Relaxed structures: Sn3V2O8

Biaxial strain was applied to a sheet of Sn3V2O8 in its plane. Positive strain is tensile. Only the atoms relaxed in the strained cells.

A sheet of Sn3V2O8, relaxed in PBE (GPAW):
13
Lattice="5.9876 -0.0893 0 -2.1771 5.5785 0 0 0 17.925" pbc="T T F"
Sn 0.228 2.761 6.498
O 1.791 1.385 6.992
O 4.714 1.227 7.103
O 3.345 3.613 7.625
V 3.24 1.913 7.784
O 0.238 3.518 8.486
Sn 3.677 5.297 8.962
O 3.213 1.453 9.439
V 0.659 3.704 10.141
O 2.216 4.397 10.3
O -0.499 4.846 10.822
O 0.672 2.163 10.933
Sn 2.507 1.179 11.427

A sheet of Sn3V2O8, +1.2% biaxial strain in its plane, relaxed in PBE (GPAW):
13
Lattice="6.0612 -0.0863 0 -2.1999 5.6485 0 0 0 17.925" pbc="T T F"
Sn 0.234 2.746 6.505
O 1.84 1.424 7.012
O 4.773 1.244 7.146
O 3.416 3.645 7.645
V 3.291 1.944 7.806
O 0.269 3.564 8.463
Sn 3.709 5.343 8.962
O 3.245 1.498 9.462
V 0.671 3.763 10.119
O 2.221 4.475 10.279
O -0.503 4.906 10.779
O 0.691 2.222 10.913
Sn 2.491 1.179 11.42

A sheet of Sn3V2O8, +2.4% biaxial strain in its plane, relaxed in PBE (GPAW):
13
Lattice="6.1331 -0.0873 0 -2.226 5.7155 0 0 0 17.925" pbc="T T F"
Sn 0.241 2.733 6.514
O 1.887 1.458 7.028
O 4.828 1.26 7.183
O 3.478 3.673 7.665
V 3.339 1.972 7.826
O 0.294 3.605 8.443
Sn 3.737 5.383 8.962
O 3.275 1.536 9.482
V 0.68 3.818 10.099
O 2.225 4.543 10.26
O -0.508 4.964 10.742
O 0.706 2.278 10.897
Sn 2.476 1.182 11.411

A sheet of Sn3V2O8, +3.6% biaxial strain in its plane, relaxed in PBE (GPAW):
13
Lattice="6.205 -0.0884 0 -2.2521 5.7825 0 0 0 17.925" pbc="T T F"
Sn 0.251 2.719 6.524
O 1.934 1.49 7.049
O 4.883 1.277 7.219
O 3.538 3.701 7.685
V 3.389 1.999 7.847
O 0.316 3.65 8.421
Sn 3.764 5.423 8.962
O 3.309 1.572 9.504
V 0.688 3.874 10.078
O 2.23 4.609 10.24
O -0.511 5.021 10.706
O 0.72 2.333 10.876
Sn 2.46 1.186 11.401
